Relaxed structures: Ag2HfSO6

Hydrostatic pressure was applied to Ag2HfSO6. The atoms and the lattice relaxed at each pressure.

Ag2HfSO6 (Fm-3m), unstable to distortion according to a learned potential, relaxed in LAK (VASP):
{"group": "Fm-3m", "cell": {"a": 7.535}, "sites": [["Ag", "8c", 0.25, 0.25, 0.25], ["Hf", "4a", 0, 0, 0], ["O", "24e", 0, 0, 0.2769], ["S", "4b", 0, 0, 0.5]]}

Ag2HfSO6 (Fm-3m), unstable to distortion according to a learned potential, relaxed in r2SCANh (VASP):
{"group": "Fm-3m", "cell": {"a": 7.452}, "sites": [["Ag", "8c", 0.25, 0.25, 0.25], ["Hf", "4a", 0, 0, 0], ["O", "24e", 0, 0, 0.2768], ["S", "4b", 0, 0, 0.5]]}

Ag2HfSO6 (Fm-3m), at 2.5 GPa, relaxed in HSE06 (VASP):
{"group": "Fm-3m", "cell": {"a": 7.429}, "sites": [["Ag", "8c", 0.25, 0.25, 0.25], ["Hf", "4a", 0, 0, 0], ["O", "24e", 0, 0, 0.2773], ["S", "4b", 0, 0, 0.5]]}

Ag2HfSO6 (Fm-3m), at 2.5 GPa, relaxed in PBEsol (VASP):
{"group": "Fm-3m", "cell": {"a": 7.433}, "sites": [["Ag", "8c", 0.25, 0.25, 0.25], ["Hf", "4a", 0, 0, 0], ["O", "24e", 0, 0, 0.2759], ["S", "4b", 0, 0, 0.5]]}

Ag2HfSO6 (Fm-3m), at 2.5 GPa, relaxed in r2SCAN (VASP):
{"group": "Fm-3m", "cell": {"a": 7.449}, "sites": [["Ag", "8c", 0.25, 0.25, 0.25], ["Hf", "4a", 0, 0, 0], ["O", "24e", 0, 0, 0.2763], ["S", "4b", 0, 0, 0.5]]}

Ag2HfSO6 (Fm-3m), at 2.5 GPa, relaxed in r2SCANh (VASP):
{"group": "Fm-3m", "cell": {"a": 7.426}, "sites": [["Ag", "8c", 0.25, 0.25, 0.25], ["Hf", "4a", 0, 0, 0], ["O", "24e", 0, 0, 0.2767], ["S", "4b", 0, 0, 0.5]]}

Ag2HfSO6 (Fm-3m), at 5 GPa, relaxed in HSE06 (VASP):
{"group": "Fm-3m", "cell": {"a": 7.403}, "sites": [["Ag", "8c", 0.25, 0.25, 0.25], ["Hf", "4a", 0, 0, 0], ["O", "24e", 0, 0, 0.2772], ["S", "4b", 0, 0, 0.5]]}

Ag2HfSO6 (Fm-3m), at 5 GPa, relaxed in PBEsol (VASP):
{"group": "Fm-3m", "cell": {"a": 7.407}, "sites": [["Ag", "8c", 0.25, 0.25, 0.25], ["Hf", "4a", 0, 0, 0], ["O", "24e", 0, 0, 0.2759], ["S", "4b", 0, 0, 0.5]]}

Ag2HfSO6 (Fm-3m), at 5 GPa, relaxed in r2SCAN (VASP):
{"group": "Fm-3m", "cell": {"a": 7.423}, "sites": [["Ag", "8c", 0.25, 0.25, 0.25], ["Hf", "4a", 0, 0, 0], ["O", "24e", 0, 0, 0.2763], ["S", "4b", 0, 0, 0.5]]}

Ag2HfSO6 (Fm-3m), at 5 GPa, relaxed in r2SCANh (VASP):
{"group": "Fm-3m", "cell": {"a": 7.401}, "sites": [["Ag", "8c", 0.25, 0.25, 0.25], ["Hf", "4a", 0, 0, 0], ["O", "24e", 0, 0, 0.2767], ["S", "4b", 0, 0, 0.5]]}

Ag2HfSO6 (Fm-3m), at 7.5 GPa, relaxed in HSE06 (VASP):
{"group": "Fm-3m", "cell": {"a": 7.379}, "sites": [["Ag", "8c", 0.25, 0.25, 0.25], ["Hf", "4a", 0, 0, 0], ["O", "24e", 0, 0, 0.2771], ["S", "4b", 0, 0, 0.5]]}

Ag2HfSO6 (Fm-3m), at 7.5 GPa, relaxed in PBEsol (VASP):
{"group": "Fm-3m", "cell": {"a": 7.382}, "sites": [["Ag", "8c", 0.25, 0.25, 0.25], ["Hf", "4a", 0, 0, 0], ["O", "24e", 0, 0, 0.2758], ["S", "4b", 0, 0, 0.5]]}

Ag2HfSO6 (Fm-3m), at 7.5 GPa, relaxed in r2SCAN (VASP):
{"group": "Fm-3m", "cell": {"a": 7.399}, "sites": [["Ag", "8c", 0.25, 0.25, 0.25], ["Hf", "4a", 0, 0, 0], ["O", "24e", 0, 0, 0.2762], ["S", "4b", 0, 0, 0.5]]}

Ag2HfSO6 (Fm-3m), at 7.5 GPa, relaxed in r2SCANh (VASP):
{"group": "Fm-3m", "cell": {"a": 7.377}, "sites": [["Ag", "8c", 0.25, 0.25, 0.25], ["Hf", "4a", 0, 0, 0], ["O", "24e", 0, 0, 0.2766], ["S", "4b", 0, 0, 0.5]]}

Ag2HfSO6 (Fm-3m), at 10 GPa, relaxed in HSE06 (VASP):
{"group": "Fm-3m", "cell": {"a": 7.355}, "sites": [["Ag", "8c", 0.25, 0.25, 0.25], ["Hf", "4a", 0, 0, 0], ["O", "24e", 0, 0, 0.277], ["S", "4b", 0, 0, 0.5]]}

Ag2HfSO6 (Fm-3m), at 10 GPa, relaxed in PBEsol (VASP):
{"group": "Fm-3m", "cell": {"a": 7.358}, "sites": [["Ag", "8c", 0.25, 0.25, 0.25], ["Hf", "4a", 0, 0, 0], ["O", "24e", 0, 0, 0.2758], ["S", "4b", 0, 0, 0.5]]}

Ag2HfSO6 (Fm-3m), at 10 GPa, relaxed in r2SCAN (VASP):
{"group": "Fm-3m", "cell": {"a": 7.375}, "sites": [["Ag", "8c", 0.25, 0.25, 0.25], ["Hf", "4a", 0, 0, 0], ["O", "24e", 0, 0, 0.2761], ["S", "4b", 0, 0, 0.5]]}

Ag2HfSO6 (Fm-3m), at 10 GPa, relaxed in LAK (VASP):
{"group": "Fm-3m", "cell": {"a": 7.429}, "sites": [["Ag", "8c", 0.25, 0.25, 0.25], ["Hf", "4a", 0, 0, 0], ["O", "24e", 0, 0, 0.2766], ["S", "4b", 0, 0, 0.5]]}

Ag2HfSO6 (Fm-3m), at 10 GPa, relaxed in r2SCANh (VASP):
{"group": "Fm-3m", "cell": {"a": 7.354}, "sites": [["Ag", "8c", 0.25, 0.25, 0.25], ["Hf", "4a", 0, 0, 0], ["O", "24e", 0, 0, 0.2765], ["S", "4b", 0, 0, 0.5]]}
